Relaxed structures: TiTaAlC

In TiTaAlC, one C atom in 8 was replaced by B, N or S. All runs used one cell of 32 atoms, in which the atoms and the lattice relaxed.

TiTaAlC (P-6m2), relaxed in r2SCAN:
{"group": "P-6m2", "cell": {"a": 3.055, "c": 13.855}, "sites": [["Al", "1b", 0, 0, 0.5], ["Al", "1e", "2/3", "1/3", 0], ["C", "2h", "1/3", "2/3", 0.2547], ["Ta", "2g", 0, 0, 0.1621], ["Ti", "2i", "2/3", "1/3", 0.337]]}

TiTaAlC (P-6m2), relaxed in HISS:
{"group": "P-6m2", "cell": {"a": 3.036, "c": 13.778}, "sites": [["Al", "1b", 0, 0, 0.5], ["Al", "1e", "2/3", "1/3", 0], ["C", "2h", "1/3", "2/3", 0.2562], ["Ta", "2g", 0, 0, 0.1626], ["Ti", "2i", "2/3", "1/3", 0.337]]}

TiTaAlC (P-6m2), relaxed in HSE06:
{"group": "P-6m2", "cell": {"a": 3.048, "c": 13.815}, "sites": [["Al", "1b", 0, 0, 0.5], ["Al", "1e", "2/3", "1/3", 0], ["C", "2h", "1/3", "2/3", 0.2558], ["Ta", "2g", 0, 0, 0.1627], ["Ti", "2i", "2/3", "1/3", 0.3371]]}

B substituting for C in TiTaAlC (P-6m2), 1 in 8, relaxed in r2SCAN:
{"group": "P3m1", "cell": {"a": 6.137, "c": 13.848}, "sites": [["Al", "1b", "1/3", "2/3", 0.5017], ["Al", "1c", "2/3", "1/3", 0.9996], ["Al", "3d", 0.1672, 0.3343, 0.9997], ["Al", "3d", 0.3358, 0.1679, 0.5004], ["B", "1a", 0, 0, 0.2553], ["C", "1a", 0, 0, 0.7456], ["C", "3d", 0.0001, 0.5, 0.7458], ["C", "3d", 0.5001, 0.0002, 0.2536], ["Ta", "1b", "1/3", "2/3", 0.162], ["Ta", "1b", "1/3", "2/3", 0.8377], ["Ta", "3d", 0.3332, 0.1666, 0.838], ["Ta", "3d", 0.3354, 0.1677, 0.161], ["Ti", "1c", "2/3", "1/3", 0.3351], ["Ti", "1c", "2/3", "1/3", 0.6641], ["Ti", "3d", 0.1666, 0.3332, 0.6635], ["Ti", "3d", 0.17, 0.3399, 0.3377]]}

B substituting for C in TiTaAlC (P-6m2), 1 in 8, relaxed in PBEsol:
{"group": "P3m1", "cell": {"a": 6.11, "c": 13.774}, "sites": [["Al", "1b", "1/3", "2/3", 0.5018], ["Al", "1c", "2/3", "1/3", 0.9995], ["Al", "3d", 0.1671, 0.3342, 0.9997], ["Al", "3d", 0.3353, 0.1676, 0.5004], ["B", "1a", 0, 0, 0.2558], ["C", "1a", 0, 0, 0.7454], ["C", "3d", 0.0001, 0.5, 0.7454], ["C", "3d", 0.5001, 0.0002, 0.2539], ["Ta", "1b", "1/3", "2/3", 0.1626], ["Ta", "1b", "1/3", "2/3", 0.8371], ["Ta", "3d", 0.3332, 0.1666, 0.8374], ["Ta", "3d", 0.3358, 0.1679, 0.1615], ["Ti", "1c", "2/3", "1/3", 0.3353], ["Ti", "1c", "2/3", "1/3", 0.6639], ["Ti", "3d", 0.1666, 0.3332, 0.6634], ["Ti", "3d", 0.1703, 0.3406, 0.338]]}

B substituting for C in TiTaAlC (P-6m2), 1 in 8, relaxed in HISS:
{"group": "P3m1", "cell": {"a": 6.095, "c": 13.787}, "sites": [["Al", "1b", "1/3", "2/3", 0.5017], ["Al", "1c", "2/3", "1/3", 0.9996], ["Al", "3d", 0.1671, 0.3342, 0.9997], ["Al", "3d", 0.3357, 0.1678, 0.5005], ["B", "1a", 0, 0, 0.2565], ["C", "1a", 0, 0, 0.7442], ["C", "3d", 0.0001, 0.5, 0.7443], ["C", "3d", 0.5001, 0.0001, 0.2551], ["Ta", "1b", "1/3", "2/3", 0.1623], ["Ta", "1b", "1/3", "2/3", 0.8373], ["Ta", "3d", 0.3332, 0.1666, 0.8375], ["Ta", "3d", 0.3354, 0.1677, 0.1615], ["Ti", "1c", "2/3", "1/3", 0.3351], ["Ti", "1c", "2/3", "1/3", 0.6641], ["Ti", "3d", 0.1666, 0.3333, 0.6635], ["Ti", "3d", 0.1699, 0.3398, 0.3376]]}

B substituting for C in TiTaAlC (P-6m2), 1 in 8, relaxed in HSE06:
{"group": "P3m1", "cell": {"a": 6.119, "c": 13.815}, "sites": [["Al", "1b", "1/3", "2/3", 0.5017], ["Al", "1c", "2/3", "1/3", 0.9996], ["Al", "3d", 0.1671, 0.3342, 0.9997], ["Al", "3d", 0.3355, 0.1678, 0.5005], ["B", "1a", 0, 0, 0.2561], ["C", "1a", 0, 0, 0.7446], ["C", "3d", 0.0001, 0.5, 0.7447], ["C", "3d", 0.5001, 0.0002, 0.2546], ["Ta", "1b", "1/3", "2/3", 0.1623], ["Ta", "1b", "1/3", "2/3", 0.8373], ["Ta", "3d", 0.3332, 0.1666, 0.8376], ["Ta", "3d", 0.3356, 0.1678, 0.1614], ["Ti", "1c", "2/3", "1/3", 0.3351], ["Ti", "1c", "2/3", "1/3", 0.6641], ["Ti", "3d", 0.1666, 0.3333, 0.6635], ["Ti", "3d", 0.17, 0.3399, 0.3377]]}

N substituting for C in TiTaAlC (P-6m2), 1 in 8, relaxed in r2SCAN:
{"group": "P3m1", "cell": {"a": 6.095, "c": 13.851}, "sites": [["Al", "1b", "1/3", "2/3", 0.499], ["Al", "1c", "2/3", "1/3", 0.0003], ["Al", "3d", 0.1665, 0.333, 0.0002], ["Al", "3d", 0.332, 0.166, 0.4996], ["C", "1a", 0, 0, 0.7452], ["C", "3d", 0.5, 0.0001, 0.2552], ["C", "3d", 0.5001, 0.0001, 0.7451], ["N", "1a", 0, 0, 0.2556], ["Ta", "1b", "1/3", "2/3", 0.1622], ["Ta", "1b", "1/3", "2/3", 0.838], ["Ta", "3d", 0.3334, 0.1667, 0.8379], ["Ta", "3d", 0.3339, 0.167, 0.1621], ["Ti", "1c", "2/3", "1/3", 0.338], ["Ti", "1c", "2/3", "1/3", 0.6624], ["Ti", "3d", 0.1658, 0.3317, 0.337], ["Ti", "3d", 0.1666, 0.3333, 0.6626]]}

N substituting for C in TiTaAlC (P-6m2), 1 in 8, relaxed in PBEsol:
{"group": "P3m1", "cell": {"a": 6.071, "c": 13.779}, "sites": [["Al", "1b", "1/3", "2/3", 0.4989], ["Al", "1c", "2/3", "1/3", 0.0004], ["Al", "3d", 0.1666, 0.3331, 0.0002], ["Al", "3d", 0.3322, 0.1661, 0.4996], ["C", "1a", 0, 0, 0.7449], ["C", "3d", 0.5, 0, 0.2555], ["C", "3d", 0.5001, 0.0001, 0.7448], ["N", "1a", 0, 0, 0.2557], ["Ta", "1b", "1/3", "2/3", 0.1629], ["Ta", "1b", "1/3", "2/3", 0.8373], ["Ta", "3d", 0.3334, 0.1667, 0.8373], ["Ta", "3d", 0.3336, 0.1668, 0.163], ["Ti", "1c", "2/3", "1/3", 0.338], ["Ti", "1c", "2/3", "1/3", 0.6624], ["Ti", "3d", 0.1657, 0.3315, 0.3368], ["Ti", "3d", 0.1666, 0.3333, 0.6626]]}

N substituting for C in TiTaAlC (P-6m2), 1 in 8, relaxed in HISS:
{"group": "P3m1", "cell": {"a": 6.055, "c": 13.781}, "sites": [["Al", "1b", "1/3", "2/3", 0.4989], ["Al", "1c", "2/3", "1/3", 0.0002], ["Al", "3d", 0.1666, 0.3333, 0.0002], ["Al", "3d", 0.3318, 0.1659, 0.4994], ["C", "1a", 0, 0, 0.7436], ["C", "3d", 0.5001, 0.0002, 0.2568], ["C", "3d", 0.5001, 0.0002, 0.7435], ["N", "1a", 0, 0, 0.2572], ["Ta", "1b", "1/3", "2/3", 0.1631], ["Ta", "1b", "1/3", "2/3", 0.8373], ["Ta", "3d", 0.3334, 0.1667, 0.8373], ["Ta", "3d", 0.3341, 0.167, 0.1628], ["Ti", "1c", "2/3", "1/3", 0.3383], ["Ti", "1c", "2/3", "1/3", 0.6623], ["Ti", "3d", 0.166, 0.3319, 0.3372], ["Ti", "3d", 0.1666, 0.3332, 0.6625]]}

N substituting for C in TiTaAlC (P-6m2), 1 in 8, relaxed in HSE06:
{"group": "P3m1", "cell": {"a": 6.079, "c": 13.813}, "sites": [["Al", "1b", "1/3", "2/3", 0.4988], ["Al", "1c", "2/3", "1/3", 0.0003], ["Al", "3d", 0.1666, 0.3331, 0.0002], ["Al", "3d", 0.3319, 0.1659, 0.4995], ["C", "1a", 0, 0, 0.7441], ["C", "3d", 0.5001, 0.0001, 0.2564], ["C", "3d", 0.5001, 0.0002, 0.744], ["N", "1a", 0, 0, 0.2567], ["Ta", "1b", "1/3", "2/3", 0.163], ["Ta", "1b", "1/3", "2/3", 0.8373], ["Ta", "3d", 0.3334, 0.1667, 0.8373], ["Ta", "3d", 0.3339, 0.167, 0.1629], ["Ti", "1c", "2/3", "1/3", 0.3381], ["Ti", "1c", "2/3", "1/3", 0.6624], ["Ti", "3d", 0.1659, 0.3318, 0.3369], ["Ti", "3d", 0.1666, 0.3332, 0.6626]]}

S substituting for C in TiTaAlC (P-6m2), 1 in 8, relaxed in r2SCAN:
{"group": "P3m1", "cell": {"a": 6.168, "c": 13.886}, "sites": [["Al", "1b", "1/3", "2/3", 0.5052], ["Al", "1c", "2/3", "1/3", 0.9957], ["Al", "3d", 0.1681, 0.3361, 0.9984], ["Al", "3d", 0.3394, 0.1697, 0.5008], ["C", "1a", 0, 0, 0.7455], ["C", "3d", 0.5, 0, 0.7455], ["C", "3d", 0.5002, 0.0003, 0.2531], ["S", "1a", 0, 0, 0.2601], ["Ta", "1b", "1/3", "2/3", 0.1614], ["Ta", "1b", "1/3", "2/3", 0.8368], ["Ta", "3d", 0.3328, 0.1664, 0.8371], ["Ta", "3d", 0.3477, 0.1738, 0.1568], ["Ti", "1c", "2/3", "1/3", 0.3361], ["Ti", "1c", "2/3", "1/3", 0.6642], ["Ti", "3d", 0.1662, 0.3325, 0.6633], ["Ti", "3d", 0.1796, 0.3592, 0.3435]]}

S substituting for C in TiTaAlC (P-6m2), 1 in 8, relaxed in PBEsol:
{"group": "P3m1", "cell": {"a": 6.142, "c": 13.809}, "sites": [["Al", "1b", "1/3", "2/3", 0.5054], ["Al", "1c", "2/3", "1/3", 0.9957], ["Al", "3d", 0.1679, 0.3357, 0.9984], ["Al", "3d", 0.3385, 0.1693, 0.5008], ["C", "1a", 0, 0, 0.7452], ["C", "3d", 0.5, 0, 0.7452], ["C", "3d", 0.5002, 0.0004, 0.2534], ["S", "1a", 0, 0, 0.261], ["Ta", "1b", "1/3", "2/3", 0.1619], ["Ta", "1b", "1/3", "2/3", 0.8361], ["Ta", "3d", 0.3329, 0.1665, 0.8365], ["Ta", "3d", 0.3473, 0.1736, 0.1576], ["Ti", "1c", "2/3", "1/3", 0.3362], ["Ti", "1c", "2/3", "1/3", 0.6641], ["Ti", "3d", 0.1662, 0.3324, 0.6633], ["Ti", "3d", 0.1798, 0.3596, 0.3432]]}

S substituting for C in TiTaAlC (P-6m2), 1 in 8, relaxed in HISS:
{"group": "P3m1", "cell": {"a": 6.125, "c": 13.814}, "sites": [["Al", "1b", "1/3", "2/3", 0.5049], ["Al", "1c", "2/3", "1/3", 0.996], ["Al", "3d", 0.168, 0.3359, 0.9985], ["Al", "3d", 0.3386, 0.1693, 0.5003], ["C", "1a", 0, 0, 0.7439], ["C", "3d", 0.5, 0, 0.7438], ["C", "3d", 0.5001, 0.0003, 0.2548], ["S", "1a", 0, 0, 0.2611], ["Ta", "1b", "1/3", "2/3", 0.1623], ["Ta", "1b", "1/3", "2/3", 0.8362], ["Ta", "3d", 0.3329, 0.1664, 0.8365], ["Ta", "3d", 0.3474, 0.1737, 0.1577], ["Ti", "1c", "2/3", "1/3", 0.3364], ["Ti", "1c", "2/3", "1/3", 0.664], ["Ti", "3d", 0.1661, 0.3323, 0.6632], ["Ti", "3d", 0.1795, 0.3589, 0.3436]]}

S substituting for C in TiTaAlC (P-6m2), 1 in 8, relaxed in HSE06:
{"group": "P3m1", "cell": {"a": 6.15, "c": 13.844}, "sites": [["Al", "1b", "1/3", "2/3", 0.505], ["Al", "1c", "2/3", "1/3", 0.996], ["Al", "3d", 0.168, 0.3359, 0.9985], ["Al", "3d", 0.3386, 0.1693, 0.5004], ["C", "1a", 0, 0, 0.7444], ["C", "3d", 0.5, 0, 0.7443], ["C", "3d", 0.5002, 0.0003, 0.2543], ["S", "1a", 0, 0, 0.2609], ["Ta", "1b", "1/3", "2/3", 0.1622], ["Ta", "1b", "1/3", "2/3", 0.8362], ["Ta", "3d", 0.3329, 0.1664, 0.8366], ["Ta", "3d", 0.3475, 0.1737, 0.1576], ["Ti", "1c", "2/3", "1/3", 0.3363], ["Ti", "1c", "2/3", "1/3", 0.664], ["Ti", "3d", 0.1661, 0.3323, 0.6632], ["Ti", "3d", 0.1795, 0.3591, 0.3434]]}
